Relaxed structures from a DFT study of interstitial F in As2Te3 (C2/m)

They can include metastable forms and reference structures, such as a clean host or a free molecule. Learned potentials proposed many of the starting structures, and made any amorphous part.

A periodic cell (As20FTe30, charge -1), relaxed in r2SCAN+rVV10:
51
Lattice="-0.8559 0 9.9521 7.3066 -10.0542 0.0239 7.3066 10.0542 0.0239" pbc="T T T"
Te 5.385 2.075 0.344
Te 5.366 6.031 0.253
Te 5.36 -6.04 0.39
Te 5.355 -2.003 0.393
Te 12.705 -0.069 0.366
As 10.195 -4.017 1.406
As 10.174 -0.036 1.393
As 2.857 2.051 1.382
As 2.822 -1.988 1.487
As 10.139 3.985 1.511
Te 7.49 -8.084 2.712
Te 7.429 -4.021 2.651
Te 7.489 0.047 2.699
Te 7.477 3.974 2.905
F 5.979 6.035 2.893
Te 7.473 8.089 2.911
Te 3.76 0.042 3.328
Te 3.633 -4.027 3.431
Te 10.894 -2.039 3.384
Te 11.072 1.971 3.35
Te 3.594 4.055 3.356
As 8.42 -6.026 4.161
As 8.412 -2.007 4.156
As 1.298 0.06 4.225
As 8.609 1.951 4.24
As 8.49 6.03 4.346
As 5.281 -6.03 5.78
As 5.276 -2.007 5.792
As 12.614 0.007 5.812
As 5.287 1.988 5.785
As 5.264 6.03 5.753
Te 2.8 1.999 6.547
Te 10.075 -4.021 6.557
Te 2.795 -2 6.598
Te 10.126 0.013 6.565
Te 10.112 4.011 6.623
Te 6.306 -8.037 7.274
Te 6.287 -4.022 7.268
Te 6.297 -0.002 7.288
Te 6.263 4.034 7.267
Te 6.274 8.016 7.275
As 10.854 -2.056 8.536
As 3.538 4.057 8.514
As 3.547 -4.021 8.612
As 3.567 0.013 8.593
As 10.889 1.992 8.602
Te 8.326 -6.034 9.592
Te 8.334 -2.003 9.591
Te 1.042 -0.004 9.622
Te 8.363 2.012 9.632
Te 8.364 6.025 9.69

A periodic cell (As20FTe30, charge +1), relaxed in r2SCAN+rVV10:
51
Lattice="-0.8559 0 9.9521 7.3066 -10.0542 0.0239 7.3066 10.0542 0.0239" pbc="T T T"
Te 0.528 -0.009 0.143
Te 12.458 -0.01 0.226
Te 5.389 -6.143 0.314
Te 5.389 6.124 0.322
Te 5.515 -2.083 0.417
Te 5.514 2.07 0.423
As 10.142 -3.993 1.3
As 10.145 3.977 1.297
As 9.86 -0.005 1.544
As 2.915 -2.119 1.561
As 2.915 2.108 1.553
Te 7.444 -0.004 2.746
Te 7.637 -8.038 2.761
Te 7.46 -4.118 2.752
Te 7.465 4.101 2.773
Te 7.638 8.018 2.768
Te 3.655 -3.999 3.345
Te 10.874 -2.034 3.308
Te 10.88 2.006 3.309
Te 3.636 3.983 3.349
Te 3.729 -0.008 3.472
As 8.434 -2.126 4.213
As 8.446 2.113 4.228
As 1.235 -0.009 4.252
As 8.528 -5.941 4.391
As 8.55 5.925 4.4
As 5.332 -6.044 5.752
As 5.416 -2.053 5.785
As 12.713 -0.019 5.802
As 5.426 2.038 5.787
As 5.349 6.021 5.754
Te 10.101 -4.105 6.45
Te 10.197 -0.014 6.431
Te 10.087 4.081 6.45
Te 2.966 -1.973 6.65
Te 2.974 1.961 6.649
Te 6.573 -0.013 7.137
Te 6.288 -8.066 7.336
Te 6.38 -4.097 7.261
Te 6.384 4.074 7.272
Te 6.295 8.039 7.342
As 10.823 -2.078 8.424
As 10.823 2.051 8.425
As 3.664 -3.953 8.601
As 3.953 0 8.558
As 3.661 3.946 8.601
F 2.25 0 9.304
Te 8.423 -6.135 9.619
Te 8.281 -2.073 9.554
Te 8.275 2.051 9.561
Te 8.427 6.118 9.623

A periodic cell (As20FTe30, atomic moments summing to 0.6 μB), relaxed in r2SCAN+rVV10:
51
Lattice="-0.8559 0 9.9521 7.3066 -10.0542 0.0239 7.3066 10.0542 0.0239" pbc="T T T"
Te 5.337 6.027 0.248
Te 5.356 2.107 0.328
Te 5.349 -6.056 0.394
Te 5.342 -1.987 0.394
Te 12.669 -0.099 0.354
As 10.125 -4.02 1.373
As 10.151 -0.029 1.419
As 2.843 2.038 1.403
As 2.816 -2.002 1.507
As 10.133 4.006 1.534
F 5.947 6.051 2.421
Te 7.4 -4.026 2.633
Te 7.5 -8.11 2.766
Te 7.495 0.071 2.751
Te 7.537 3.975 2.986
Te 7.535 8.098 2.997
Te 10.853 -2.046 3.337
Te 3.792 0.059 3.337
Te 3.56 4.054 3.305
Te 3.691 -4.025 3.427
Te 11.088 1.946 3.366
As 8.404 -6.006 4.177
As 8.387 -2.034 4.166
As 1.346 0.071 4.319
As 8.639 1.941 4.331
As 8.575 6.034 4.429
As 5.299 6.026 5.73
As 5.317 -6.033 5.815
As 5.31 -2.005 5.811
As 12.65 0.032 5.802
As 5.333 1.972 5.775
Te 10.085 -4.022 6.457
Te 2.823 2.031 6.531
Te 2.816 -1.992 6.6
Te 10.14 -0.022 6.552
Te 10.128 3.997 6.625
Te 6.326 -8.053 7.302
Te 6.293 -4.019 7.305
Te 6.311 0.009 7.304
Te 6.272 4.031 7.256
Te 6.278 8.025 7.254
As 10.795 -2.016 8.497
As 3.477 4.026 8.479
As 3.535 -4.026 8.649
As 3.544 -0.003 8.623
As 10.866 2.009 8.642
Te 8.29 -6.061 9.572
Te 8.297 -1.987 9.565
Te 1.016 -0.042 9.619
Te 8.337 2.05 9.64
Te 8.348 6.028 9.734

A periodic cell (As20FTe30, charge -1), relaxed in r2SCAN+rVV10:
51
Lattice="-0.8559 0 9.9521 7.3066 -10.0542 0.0239 7.3066 10.0542 0.0239" pbc="T T T"
Te 5.377 -6.063 0.313
Te 5.377 -1.991 0.312
Te 12.714 -0.05 0.417
Te 5.409 2.067 0.377
Te 5.415 6.037 0.45
As 10.167 -4.016 1.413
As 2.862 -1.994 1.397
As 10.138 -0.095 1.411
As 2.849 2.099 1.38
As 10.163 3.993 1.416
Te 7.278 -4.028 2.367
Te 7.352 -8.095 2.518
Te 7.342 0.05 2.494
Te 7.425 4.033 2.756
Te 7.437 8.032 2.767
Te 3.674 -4.024 3.3
Te 3.599 0.059 3.356
Te 10.881 1.952 3.382
Te 3.393 4.057 3.431
Te 10.686 -2.046 3.463
As 8.13 -5.974 4.042
As 8.109 -2.102 4.062
As 1.099 0.058 4.104
As 8.371 1.936 4.113
As 8.52 6.024 4.223
F 8.276 -3.943 5.349
As 5.395 -6.005 5.839
As 5.387 -2.038 5.832
As 12.886 -0.022 5.889
As 5.565 2.031 5.864
As 5.817 6.029 5.989
Te 10.596 -4.017 6.43
Te 2.883 -1.972 6.545
Te 10.355 -0.06 6.515
Te 3.034 2.078 6.495
Te 10.198 3.98 6.563
Te 6.447 -8.007 7.326
Te 6.438 -0.038 7.315
Te 6.216 -4.022 7.452
Te 6.59 3.93 7.519
Te 6.589 8.124 7.526
As 3.546 -4.028 8.503
As 11.017 -2.05 8.546
As 3.613 0.071 8.54
As 3.705 4.061 8.515
As 10.929 1.929 8.569
Te 8.449 -6.005 9.485
Te 8.447 -2.041 9.483
Te 1.098 0.063 9.557
Te 8.407 1.947 9.578
Te 8.296 6.033 9.663

A periodic cell (As20FTe30, charge +1), relaxed in HSE06:
51
Lattice="-0.8559 0 9.9521 7.3066 -10.0542 0.0239 7.3066 10.0542 0.0239" pbc="T T T"
Te 0.499 -0.009 0.167
Te 12.442 -0.009 0.185
Te 5.366 -6.146 0.295
Te 5.366 6.127 0.3
Te 5.499 -2.091 0.396
Te 5.495 2.075 0.397
As 10.146 -3.979 1.291
As 10.147 3.962 1.286
As 2.927 -2.141 1.57
As 9.881 -0.005 1.561
As 2.923 2.127 1.56
Te 7.65 -8.045 2.75
Te 7.479 -4.096 2.773
Te 7.484 -0.003 2.768
Te 7.487 4.079 2.794
Te 7.656 8.027 2.757
Te 10.883 -2.024 3.292
Te 10.891 1.997 3.29
Te 3.644 -4.001 3.352
Te 3.631 3.981 3.354
Te 3.736 -0.009 3.467
As 8.473 -2.119 4.228
As 1.268 -0.006 4.242
As 8.49 2.105 4.245
As 8.53 -5.95 4.364
As 8.546 5.935 4.378
As 5.323 -6.05 5.76
As 5.416 -2.043 5.778
As 12.697 -0.014 5.831
As 5.426 2.029 5.782
As 5.336 6.028 5.766
Te 10.104 -4.109 6.432
Te 10.194 -0.013 6.444
Te 10.091 4.085 6.431
Te 2.985 -1.973 6.645
Te 2.994 1.957 6.645
Te 6.55 -0.012 7.143
Te 6.354 -4.089 7.249
Te 6.362 4.067 7.261
Te 6.249 -8.056 7.357
Te 6.256 8.034 7.359
As 10.812 -2.092 8.425
As 10.812 2.067 8.425
As 3.659 -3.93 8.609
As 3.915 -0.004 8.563
As 3.657 3.921 8.604
F 2.236 -0.004 9.298
Te 8.444 -6.136 9.641
Te 8.294 -2.081 9.569
Te 8.289 2.058 9.574
Te 8.446 6.119 9.645

A periodic cell (As20FTe30, charge -1), relaxed in HSE06:
51
Lattice="-0.8559 0 9.9521 7.3066 -10.0542 0.0239 7.3066 10.0542 0.0239" pbc="T T T"
Te 5.339 6.031 0.241
Te 12.684 -0.055 0.335
Te 5.371 2.069 0.307
Te 5.346 -6.047 0.37
Te 5.337 -1.993 0.365
As 10.196 -4.017 1.413
As 10.189 -0.041 1.389
As 2.882 2.045 1.369
As 2.839 -1.983 1.479
As 10.153 3.987 1.505
Te 7.522 -8.082 2.707
Te 7.452 -4.024 2.651
Te 7.513 0.048 2.701
Te 7.509 3.981 2.911
F 5.976 6.033 2.885
Te 7.511 8.078 2.92
Te 3.763 0.043 3.319
Te 11.07 1.967 3.342
Te 3.585 4.044 3.339
Te 3.644 -4.022 3.424
Te 10.89 -2.032 3.374
As 8.427 -6.032 4.146
As 8.42 -2.007 4.134
As 1.318 0.049 4.202
As 8.623 1.959 4.223
As 8.514 6.029 4.321
As 5.261 -6.033 5.821
As 5.259 -2.008 5.819
As 12.599 0.012 5.836
As 5.277 1.995 5.811
As 5.271 6.029 5.777
Te 2.806 1.998 6.55
Te 10.095 -4.02 6.566
Te 2.794 -2.002 6.604
Te 10.127 0.013 6.57
Te 10.102 4.009 6.628
Te 6.285 -8.043 7.282
Te 6.259 -4.019 7.274
Te 6.276 -0.001 7.282
Te 6.242 4.029 7.279
Te 6.244 8.029 7.281
As 10.84 -2.054 8.538
As 3.53 4.059 8.51
As 3.534 -4.027 8.632
As 3.542 0.012 8.589
As 10.858 1.999 8.607
Te 8.35 -6.038 9.615
Te 8.349 -2.007 9.607
Te 1.051 -0.009 9.633
Te 8.366 2.014 9.653
Te 8.37 6.032 9.702

A periodic cell (As20FTe30, charge -1), relaxed in HSE06:
51
Lattice="-0.8559 0 9.9521 7.3066 -10.0542 0.0239 7.3066 10.0542 0.0239" pbc="T T T"
Te 5.356 -6.056 0.307
Te 5.363 -1.993 0.298
Te 12.691 -0.053 0.405
Te 5.396 2.072 0.364
Te 5.403 6.039 0.439
As 10.172 -4.017 1.396
As 2.874 -2.003 1.38
As 10.142 -0.091 1.414
As 2.868 2.096 1.374
As 10.17 3.993 1.404
Te 7.299 -4.029 2.343
Te 7.386 -8.093 2.486
Te 7.377 0.052 2.469
Te 7.46 4.041 2.74
Te 7.469 8.03 2.753
Te 3.665 -4.026 3.281
Te 3.598 0.06 3.333
Te 10.668 -2.058 3.443
Te 10.878 1.947 3.363
Te 3.382 4.067 3.408
As 8.141 -5.963 3.993
As 8.118 -2.123 4.031
As 1.113 0.068 4.073
As 8.386 1.935 4.082
As 8.536 6.028 4.2
F 8.26 -3.939 5.329
As 5.377 -6.017 5.866
As 5.367 -2.032 5.864
As 12.875 -0.019 5.941
As 5.561 2.029 5.908
As 5.81 6.031 6.021
Te 10.601 -4.015 6.437
Te 10.362 -0.064 6.549
Te 3.049 2.082 6.528
Te 2.883 -1.971 6.566
Te 10.196 3.981 6.583
Te 6.412 -0.047 7.345
Te 6.418 -8 7.357
Te 6.182 -4.024 7.463
Te 6.564 3.938 7.53
Te 6.562 8.119 7.536
As 3.534 -4.031 8.52
As 3.608 0.076 8.547
As 3.702 4.062 8.524
As 11.005 -2.051 8.554
As 10.917 1.927 8.58
Te 8.471 -6.007 9.496
Te 8.463 -2.037 9.498
Te 1.119 0.053 9.563
Te 8.423 1.952 9.582
Te 8.311 6.029 9.682

A periodic cell (As20FTe30, charge +1), relaxed in DD-RSH-CAM:
51
Lattice="-0.8559 0 9.9521 7.3066 -10.0542 0.0239 7.3066 10.0542 0.0239" pbc="T T T"
Te 0.506 -0.009 0.154
Te 12.436 -0.008 0.181
Te 5.383 -6.15 0.299
Te 5.382 6.13 0.303
Te 5.516 -2.086 0.403
Te 5.51 2.07 0.405
As 10.135 -3.986 1.303
As 10.136 3.966 1.299
As 9.852 -0.007 1.549
As 2.925 -2.139 1.581
As 2.919 2.123 1.571
Te 7.647 -8.046 2.751
Te 7.477 -4.092 2.768
Te 7.467 -0.002 2.786
Te 7.486 4.075 2.79
Te 7.653 8.027 2.76
Te 10.898 -2.025 3.29
Te 10.908 1.999 3.286
Te 3.649 -4.01 3.361
Te 3.635 3.988 3.361
Te 3.751 -0.008 3.491
As 8.48 -2.121 4.243
As 1.264 -0.005 4.259
As 8.501 2.109 4.262
As 8.52 -5.947 4.375
As 8.536 5.934 4.39
As 5.321 -6.055 5.751
As 5.42 -2.032 5.77
As 12.721 -0.012 5.823
As 5.431 2.019 5.775
As 5.335 6.033 5.757
Te 10.084 -4.112 6.421
Te 10.199 -0.011 6.415
Te 10.069 4.089 6.423
Te 2.971 -1.98 6.633
Te 2.98 1.964 6.632
Te 6.571 -0.012 7.141
Te 6.355 -4.09 7.244
Te 6.364 4.069 7.258
Te 6.259 -8.052 7.367
Te 6.265 8.033 7.37
As 10.816 -2.098 8.417
As 10.813 2.075 8.416
As 3.671 -3.934 8.613
As 3.901 -0.006 8.557
As 3.669 3.923 8.606
F 2.261 -0.007 9.28
Te 8.428 -6.146 9.639
Te 8.272 -2.086 9.559
Te 8.266 2.063 9.563
Te 8.429 6.131 9.645

A periodic cell (As20FTe30, charge -1), relaxed in DD-RSH-CAM:
51
Lattice="-0.8559 0 9.9521 7.3066 -10.0542 0.0239 7.3066 10.0542 0.0239" pbc="T T T"
Te 12.691 -0.055 0.346
Te 5.381 2.068 0.316
Te 5.349 6.032 0.258
Te 5.347 -6.044 0.373
Te 5.339 -1.994 0.373
As 10.176 -4.023 1.412
As 10.173 -0.041 1.393
As 2.867 2.051 1.378
As 2.818 -1.987 1.484
As 10.134 3.989 1.509
Te 7.447 -4.022 2.65
Te 7.518 -8.094 2.707
Te 7.511 0.056 2.696
Te 7.513 3.992 2.909
F 5.99 6.034 2.87
Te 7.512 8.068 2.918
Te 3.775 0.039 3.32
Te 11.083 1.968 3.34
Te 3.593 4.044 3.346
Te 3.664 -4.023 3.423
Te 10.896 -2.034 3.367
As 8.42 -2 4.149
As 8.426 -6.04 4.159
As 1.323 0.035 4.228
As 8.629 1.971 4.245
As 8.53 6.029 4.349
As 5.256 -6.031 5.798
As 5.251 -2.012 5.8
As 12.604 0.018 5.819
As 5.28 1.993 5.795
As 5.294 6.028 5.756
Te 10.105 -4.021 6.547
Te 2.796 2.008 6.545
Te 2.776 -2 6.6
Te 10.12 0.005 6.563
Te 10.088 4.008 6.622
Te 6.28 -8.037 7.294
Te 6.25 -4.021 7.285
Te 6.272 -0.005 7.291
Te 6.247 4.024 7.291
Te 6.25 8.033 7.286
As 10.857 -2.057 8.531
As 3.544 4.066 8.508
As 3.546 -4.023 8.636
As 3.551 0.011 8.585
As 10.864 1.998 8.605
Te 8.333 -6.04 9.599
Te 8.337 -2.007 9.594
Te 1.041 -0.007 9.627
Te 8.354 2.017 9.646
Te 8.361 6.03 9.701

A periodic cell (As20FTe30, charge -1), relaxed in DD-RSH-CAM:
51
Lattice="-0.8559 0 9.9521 7.3066 -10.0542 0.0239 7.3066 10.0542 0.0239" pbc="T T T"
Te 5.369 -6.058 0.312
Te 5.375 -1.988 0.301
Te 12.703 -0.057 0.414
Te 5.407 2.076 0.373
Te 5.413 6.038 0.451
As 10.156 -4.017 1.402
As 2.86 -1.999 1.391
As 10.131 -0.093 1.418
As 2.856 2.099 1.381
As 10.158 3.987 1.414
Te 7.283 -4.026 2.332
Te 7.374 -8.08 2.488
Te 7.365 0.036 2.47
Te 7.456 4.039 2.735
Te 7.466 8.03 2.751
Te 3.675 -4.027 3.291
Te 3.6 0.064 3.345
Te 10.88 1.942 3.373
Te 3.378 4.068 3.429
Te 10.664 -2.057 3.461
As 8.121 -5.956 4.007
As 8.099 -2.128 4.046
As 1.103 0.07 4.088
As 8.376 1.931 4.095
As 8.537 6.027 4.217
F 8.268 -3.936 5.321
As 5.381 -6.017 5.846
As 5.37 -2.029 5.846
As 12.892 -0.018 5.93
As 5.576 2.027 5.897
As 5.82 6.03 6.006
Te 10.599 -4.016 6.423
Te 10.366 -0.066 6.534
Te 3.05 2.083 6.514
Te 2.872 -1.97 6.559
Te 10.187 3.978 6.573
Te 6.424 -7.997 7.363
Te 6.201 -4.023 7.45
Te 6.418 -0.048 7.354
Te 6.574 3.942 7.537
Te 6.572 8.114 7.543
As 3.551 -4.03 8.514
As 11.019 -2.052 8.547
As 3.622 0.077 8.539
As 3.716 4.064 8.518
As 10.931 1.929 8.57
Te 8.459 -6.001 9.486
Te 8.451 -2.041 9.488
Te 1.107 0.056 9.558
Te 8.412 1.948 9.575
Te 8.306 6.027 9.676
